Computed properties of La4Pt2Pd2As3P (Cm)

La4Pt2Pd2As3P was modelled from La2PtPdP2 (P-6m2) by replacing 75% of the P by As in an ordered pattern, then rearranging the As and P atoms into a pattern of space group Cm.

How was it computed?
VASP relaxed the cell in PBEsol, with PBE PAW potentials (P, As, Pd, La, Pt), a 450 eV cutoff, Gaussian smearing of 0.02 eV, at least 30 steps in each loop of a response to a field. A copy was also relaxed with the machine-learned potential SevenNet-l3i5.

Computing times, on virtual CPUs of a shared Intel Xeon server
Method | k-points | One run
PBEsol (VASP) | 3×3×3 | 6.1 min on 6 CPUs
r2SCAN-L (VASP) | 3×3×3 | 30 min on 6 CPUs
HSE06 (VASP) | 2×2×2 | 24 min on 16 CPUs
SevenNet-l3i5 | n/a | 1.5 s on 1 CPU
One run is the wall time to compute the 24-atom cell from scratch, at fixed geometry with those k-points, plus any analysis of its bands, orbitals and charges, which differs between methods.

The formation energy's elemental references include orthorhombic P.

Where are the atoms?
data_La4Pt2Pd2As3P
_symmetry_space_group_name_H-M 'Cm'
_symmetry_Int_Tables_number 8
_cell_length_a 14.929
_cell_length_b 8.626
_cell_length_c 10.934
_cell_angle_alpha 90
_cell_angle_beta 133.05
_cell_angle_gamma 90
loop_
_atom_site_label
_atom_site_fract_x
_atom_site_fract_y
_atom_site_fract_z
As1 0.1722 0.2476 0.5087
As2 0.4209 0 0.5114
P1 0.9218 0 0.5097
As3 0.8367 0 0.0043
As4 0.0857 0.2483 0.0058
P2 0.3363 0 0.0058
Pd1 0.4127 0.2419 0.9974
Pd2 0.6641 0 0.9949
Pd3 0.1719 0 0.9996
La1 0.126 0.2459 0.7518
La2 0.8766 0 0.7498
La3 0.3762 0 0.7549
La4 0.3763 0.2489 0.2516
La5 0.6254 0 0.2516
La6 0.126 0 0.2515
Pt1 0.5818 0 0.4963
Pt2 0.3344 0.2602 0.4946
Pt3 0.0736 0 0.4935

What does the calculation predict?
Method | Formation energy (eV/atom) | Volume per atom (Å³) | Bulk modulus (GPa)
PBEsol | −1.311 | 21.44 | n/a
SevenNet-l3i5 | −1.317 | 22.41 | 95

It has no band gap in PBEsol.

What is known of its stability?
At 0 K, SevenNet-l3i5 finds no imaginary vibration at the zone centre.